Relaxed structures: ScN

Films of ScN with (001) faces were cut to different thicknesses. Each has the bulk's composition, and bare surfaces. The in-plane lattice was held at the bulk's, and all atoms relaxed.

The (001) surface of ScN (Fm-3m), 17.9 Å film, relaxed in PBEsol (VASP):
16
Lattice="3.1626 0 0 0 3.1626 0 0 0 28.654" pbc="T T F"
N 0 0 6.549
Sc 1.581 1.581 6.559
Sc 0 0 8.737
N 1.581 1.581 8.725
N 0 0 10.973
Sc 1.581 1.581 10.974
Sc 0 0 13.21
N 1.581 1.581 13.208
N 0 0 15.446
Sc 1.581 1.581 15.444
Sc 0 0 17.68
N 1.581 1.581 17.681
N 0 0 19.929
Sc 1.581 1.581 19.917
Sc 0 0 22.094
N 1.581 1.581 22.105
